Relaxed structures: YPtCu4

One point defect at a time was put into YPtCu4: Y vacancy; Cu-on-Y antisite; Pt vacancy. The perfect cell has 24 atoms. Its lattice was held, and the atoms relaxed.

A neutral Y vacancy in YPtCu4 (F-43m), 24-atom cell, relaxed in LDA (Quantum ESPRESSO):
{"group": "P-43m", "cell": {"a": 6.869}, "sites": [["Cu", "4e", 0.3746, 0.3746, 0.6254], ["Cu", "12i", 0.1198, 0.1198, 0.6331], ["Pt", "4e", 0.2532, 0.2532, 0.2532], ["Y", "3c", 0, 0.5, 0.5]]}

A neutral Cu-on-Y antisite in YPtCu4 (F-43m), 24-atom cell, relaxed in LDA (Quantum ESPRESSO):
{"group": "P-43m", "cell": {"a": 6.869}, "sites": [["Cu", "1a", 0, 0, 0], ["Cu", "4e", 0.375, 0.375, 0.625], ["Cu", "12i", 0.1197, 0.1197, 0.6341], ["Pt", "4e", 0.2482, 0.2482, 0.2482], ["Y", "3c", 0, 0.5, 0.5]]}

A neutral Pt vacancy in YPtCu4 (F-43m), 24-atom cell, relaxed in LDA (Quantum ESPRESSO):
{"group": "P-43m", "cell": {"a": 6.869}, "sites": [["Cu", "4e", 0.1252, 0.1252, 0.8748], ["Cu", "12i", 0.1231, 0.3723, 0.6277], ["Pt", "3d", 0, 0, 0.5], ["Y", "4e", 0.2515, 0.2515, 0.2515]]}
